Monoclinic NaAgNb2S6 from first principles

NaAgNb2S6 was derived from NaAgTa2S6 (C2/m; itself made from AgTaS3 by substitution) by replacing Ta by Nb.

How was it computed?
PBE: plane-wave DFT (GPAW), gave the structure
PET-MAD-S 1.6: machine-learned potential, relaxed for itself
r2SCAN: meta-GGA DFT (VASP), at the PBE geometry

Computing times, on virtual CPUs of a shared server
Method | k-points | One run
PBE (GPAW) | 9×9×4 | 3.9 min on 8 CPUs
r2SCAN (VASP) | 9×9×4 | not given
PET-MAD-S 1.6 | n/a | under 1 s on 1 CPU
One run is the wall time to compute the 10-atom cell from scratch, at fixed geometry with those k-points, plus any analysis of its bands, orbitals and charges, which differs between methods.

The formation energy's elemental references include the S8 molecule.

Where are the atoms?
The crystal is monoclinic (C2/m). Its primitive cell in extended XYZ format, in Å:
10
Lattice="0 -3.4048 0 -7.2858 1.7024 0.2229 0.2477 0 -7.8441" pbc="T T T"
Na 0.124 0 -3.922
S -4.653 0 -3.288
S -2.385 -1.702 -4.333
S -2.336 -1.702 -7.161
S -4.702 0 -0.461
S -1.547 0 -1.816
S -5.491 -1.702 -5.806
Ag 0 0 0
Nb -3.418 -1.702 -1.841
Nb -3.62 0 -5.78

Nb has 8 S at 2.53 to 2.70 Å.

What does the calculation predict?
Property | PBE | PET-MAD-S 1.6 | r2SCAN
Band gap (eV) | 0.03 | n/a | 0.19
Formation energy (eV/atom) | −0.846 | −1.004 | n/a
Volume per atom (Å³) | 19.44 | 19.15 | n/a
Bulk modulus (GPa) | n/a | 70 | n/a

The PBE gap is so narrow that the bands may be crossed or inverted.

What is known of its stability?
At 0 K, PET-MAD-S 1.6 finds no imaginary vibration in a supercell of 40 atoms.